Relaxed structures: AlBN2

Films of AlBN2 with (010) faces were cut to different thicknesses. Each has the bulk's composition, and bare surfaces. Indices refer to the conventional cell of the ordered crystal (Cm). The in-plane lattice was held at the bulk's, and all atoms relaxed.

The (010) surface of AlBN2 (Cm), 4.0 Å film, relaxed in PBEsol (VASP):
24
Lattice="10.6297 0.0344 0 -0.4876 4.8756 0 0 0 15.6728" pbc="T T F"
N 9.495 4.182 6.339
Al 7.479 4.412 6.401
N 2.148 0.316 6.509
N 7.717 1.326 6.457
N 5.468 3.893 6.465
Al 6.003 2.109 6.552
B 9.785 2.971 6.807
B 2.182 4.026 6.832
Al 0.369 0.273 7.836
N 5.027 1.041 7.836
Al 3.145 1.295 7.836
B 7.869 1.884 7.836
N 10.294 2.118 7.836
N 2.56 3.098 7.836
N 7.511 3.25 7.836
B 5.149 4.434 7.836
B 2.182 4.026 8.841
B 9.785 2.971 8.865
Al 6.003 2.109 9.121
N 2.148 0.316 9.164
N 7.717 1.326 9.216
N 5.468 3.893 9.207
N 9.495 4.182 9.333
Al 7.479 4.412 9.272

The (010) surface of AlBN2 (Cm), 5.3 Å film, relaxed in PBEsol (VASP):
32
Lattice="10.6297 0.0344 0 -0.4876 4.8756 0 0 0 17.0091" pbc="T T F"
N 9.852 3.864 5.626
N 7.972 0.976 5.685
Al 8.018 4.165 5.742
B 10.132 2.679 6.194
Al 0.571 0.068 6.944
B 7.709 1.494 6.958
N 7.23 3.002 6.997
N 2.387 0.317 7.12
N -0.053 1.848 7.204
Al 5.42 2.799 7.289
N 4.274 4.188 7.325
B 2.771 4.158 7.608
N 7.884 0.849 8.303
Al 2.85 1.538 8.438
B 5.171 0.112 8.493
N 4.833 1.551 8.518
B 10.242 2.567 8.516
N 9.904 4.006 8.491
Al 7.921 3.993 8.572
N 2.325 3.27 8.707
B 8.33 1.738 9.401
Al 0.349 0.344 9.721
N 9.833 1.767 9.684
N 5.018 4.303 9.805
N 7.458 2.772 9.889
N 2.159 0.547 10.012
Al 5.642 2.523 10.066
B 2.15 3.915 10.051
B 5.061 0.224 10.815
Al 2.947 1.71 11.267
N 2.413 3.397 11.324
N 4.781 1.409 11.383

The (010) surface of AlBN2 (Cm), 6.7 Å film, relaxed in PBEsol (VASP):
40
Lattice="10.6297 0.0344 0 -0.4876 4.8756 0 0 0 18.3455" pbc="T T F"
N 9.212 3.952 6.274
N 8.047 1.541 6.393
Al 7.449 4.558 6.422
N 5.589 4.139 6.471
Al 6.185 2.354 6.609
B 9.207 2.59 6.625
N 1.854 0.268 6.674
B 1.961 4.02 7.11
Al 0.126 0.15 7.42
N 5.096 1.281 7.622
Al 3.146 1.365 7.676
B 5.028 4.723 7.712
N 2.66 3.124 7.824
N 9.875 1.954 7.87
N 7.309 3.116 7.944
B 8.127 1.833 7.982
N 2.944 0.404 9.173
N 7.73 1.004 9.173
Al 5.796 2.36 9.173
B 10.09 2.724 9.173
B 3.069 3.946 9.173
N 4.759 4.021 9.173
Al 8.004 4.229 9.173
N 9.944 4.18 9.173
B 8.127 1.833 10.363
N 7.309 3.116 10.402
N 9.875 1.954 10.475
N 2.66 3.124 10.521
B 5.028 4.723 10.633
N 5.096 1.281 10.724
Al 3.146 1.365 10.67
Al 0.126 0.15 10.926
B 1.961 4.02 11.236
N 1.854 0.268 11.672
Al 6.185 2.354 11.737
B 9.207 2.59 11.721
N 5.589 4.139 11.875
Al 7.449 4.558 11.924
N 8.047 1.541 11.953
N 9.212 3.952 12.071
